WHfMoO6 (P312)

WHfMoO6 was modelled from WTi2O6 (P-31m) by replacing 50% of the Ti by Hf in an ordered pattern, then replacing Ti by Mo.

Method
PBEsol: plane-wave DFT (our DFT code), gave the structure
PET-OMat-S: machine-learned potential, relaxed for itself
r2SCAN: meta-GGA DFT (our DFT code), relaxed for itself

Computing times, on virtual CPUs of a shared AMD EPYC server
Method | k-points | One run
PBEsol (our DFT code) | 7×7×7 | 70 s on 1 CPU
r2SCAN (our DFT code) | 7×7×7 | 48 s on 1 CPU
rMS-RPBEl (VASP) | 7×7×7 | not given
HISS (our DFT code) | 7×7×7 | 2.2 min on 8 CPUs
PET-OMat-S | n/a | under 1 s on 1 CPU
PBEsol+DMFT (w2dynamics) | 10×10×10 | not given
One run is the wall time to compute the 9-atom cell from scratch, at fixed geometry with those k-points, plus any analysis of its bands, orbitals and charges, which differs between methods. DMFT's k-points and times are for primitive cells, which can have fewer atoms, and one run covers its bands and all the iterations of its loop.

PBEsol often misses the gap of magnetic compounds like this one. The density of states is a broadened average over interpolated bands, and can be 20% or more from the value at the Fermi level itself. The spins were started parallel, and another order may lie lower.

Structure
{"space_group": "P312 (No. 149)", "abc_angstrom": [5.061, 5.061, 4.556], "angles": [90, 90, 120], "sites": [["O", "6l", 0.3214, 0.0095, 0.2548], ["Hf", "1c", 0.3333, 0.6667, 0], ["Mo", "1e", 0.6667, 0.3333, 0], ["W", "1b", 0, 0, 0.5]]}

Properties
Property | PBEsol | PET-OMat-S | r2SCAN
Formation energy (eV/atom) | −2.314 | n/a | −2.479
Spin moment per atom (μB) | 0.20 | n/a | 0.22
Volume per atom (Å³) | 11.23 | 12.12 | 11.43
Bulk modulus (GPa) | n/a | 207 | n/a
Density of states at E_F (states/eV per atom) | 0.55 | n/a | 0.40

It has no band gap in PBEsol, and the states at the Fermi level are mainly Mo d and W d. In VASP, PBEsol converged to another spin state. LDA in the program VASP disagrees on the spin moment per atom, giving 0.00 μB. The hybrid HSE06 in the program VASP has no result, as it failed a test of convergence. Dynamical mean-field theory (PBEsol+DMFT in w2dynamics; U = 3.7 eV and J = 0.53 eV on Mo d; a static U of 8 eV on O p) describes the paramagnet at 600 K. Such results depend on U and J, and some true Mott insulators stay metals. The paramagnet is a metal whose quasiparticles are damped, so its mass enhancement is rough. It has a mass enhancement of 2.6 and unscreened d moments of up to 1.6 μB.

Stability
At 0 K, PBEsol finds no imaginary vibration at the zone centre, though r2SCAN finds it unstable, with imaginary vibration at the zone centre (down to 514i cm⁻¹).